Relaxed structures: Ti5CrN6

In Ti5CrN6, every Ti atom was replaced by Zr, Nb or Hf. Each began in the structure of Ti5CrN6, and the atoms and the lattice relaxed within its symmetry.

Ti5CrN6 (C2/m), spin-polarized, not the ground state, relaxed in HSE06 (doubtful):
{"group": "C2/m", "cell": {"a": 5.148, "b": 8.91, "c": 5.145, "beta": 109.66}, "sites": [["Cr", "2a", 0, 0, 0], ["N", "4i", 0.2457, 0, 0.7569], ["N", "8j", 0.2461, 0.1642, 0.2495], ["Ti", "2d", 0, 0.5, 0.5], ["Ti", "4g", 0, 0.3342, 0], ["Ti", "4h", 0, 0.1609, 0.5]]}

Zr5CrN6 (C2/m), spin-polarized, not the ground state, relaxed in HSE06:
{"group": "C2/m", "cell": {"a": 5.523, "b": 9.579, "c": 5.513, "beta": 109.68}, "sites": [["Cr", "2a", 0, 0, 0], ["N", "4i", 0.2377, 0, 0.7615], ["N", "8j", 0.2394, 0.1598, 0.2414], ["Zr", "2d", 0, 0.5, 0.5], ["Zr", "4g", 0, 0.3336, 0], ["Zr", "4h", 0, 0.1633, 0.5]]}

Nb5CrN6 (C2/m), spin-polarized, not the ground state, unstable to distortion according to a learned potential, relaxed in HSE06:
{"group": "C2/m", "cell": {"a": 5.303, "b": 9.204, "c": 5.333, "beta": 108.75}, "sites": [["Cr", "2a", 0, 0, 0], ["N", "4i", 0.24, 0, 0.752], ["N", "8j", 0.2357, 0.1537, 0.2353], ["Nb", "2d", 0, 0.5, 0.5], ["Nb", "4g", 0, 0.3267, 0], ["Nb", "4h", 0, 0.1788, 0.5]]}

Hf5CrN6 (C2/m), spin-polarized, not the ground state, relaxed in HSE06:
{"group": "C2/m", "cell": {"a": 5.478, "b": 9.501, "c": 5.472, "beta": 109.67}, "sites": [["Cr", "2a", 0, 0, 0], ["Hf", "2d", 0, 0.5, 0.5], ["Hf", "4g", 0, 0.3336, 0], ["Hf", "4h", 0, 0.1637, 0.5], ["N", "4i", 0.2393, 0, 0.76], ["N", "8j", 0.2409, 0.1606, 0.2426]]}

Zr5CrN6 (C2/m), held on the lattice of Ti5CrN6, relaxed in PBEsol:
{"group": "C2/m", "cell": {"a": 5.127, "b": 8.879, "c": 5.117, "beta": 109.64}, "sites": [["Cr", "2a", 0, 0, 0], ["N", "4i", 0.2384, 0, 0.7562], ["N", "8j", 0.2401, 0.1609, 0.2398], ["Zr", "2d", 0, 0.5, 0.5], ["Zr", "4g", 0, 0.3341, 0], ["Zr", "4h", 0, 0.1674, 0.5]]}

Zr5CrN6 (C2/m), held on the lattice of Ti5CrN6, relaxed in HSE06:
{"group": "C2/m", "cell": {"a": 5.148, "b": 8.91, "c": 5.145, "beta": 109.66}, "sites": [["Cr", "2a", 0, 0, 0], ["N", "4i", 0.2449, 0, 0.7566], ["N", "8j", 0.2455, 0.1645, 0.2453], ["Zr", "2d", 0, 0.5, 0.5], ["Zr", "4g", 0, 0.3346, 0], ["Zr", "4h", 0, 0.1631, 0.5]]}
